Relaxed structures: MgH2

Hydrostatic pressure was applied to MgH2. The atoms and the lattice relaxed at each pressure.

MgH2 (P42/mnm), relaxed in PBE (ABINIT):
{"group": "P4_2/mnm", "cell": {"a": 4.518, "c": 3.014}, "sites": [["H", "4f", 0.1957, 0.8043, 0.5], ["Mg", "2a", 0, 0, 0]]}

MgH2 (P42/mnm), at 4 GPa, relaxed in PBE (ABINIT):
{"group": "P4_2/mnm", "cell": {"a": 4.389, "c": 2.972}, "sites": [["H", "4f", 0.1957, 0.8043, 0.5], ["Mg", "2a", 0, 0, 0]]}

MgH2 (P42/mnm), at 8 GPa, relaxed in PBE (ABINIT):
{"group": "P4_2/mnm", "cell": {"a": 4.288, "c": 2.939}, "sites": [["H", "4f", 0.1954, 0.8046, 0.5], ["Mg", "2a", 0, 0, 0]]}

MgH2 (P42/mnm), at 16 GPa, relaxed in PBE (ABINIT):
{"group": "P4_2/mnm", "cell": {"a": 4.129, "c": 2.891}, "sites": [["H", "4f", 0.1943, 0.8057, 0.5], ["Mg", "2a", 0, 0, 0]]}
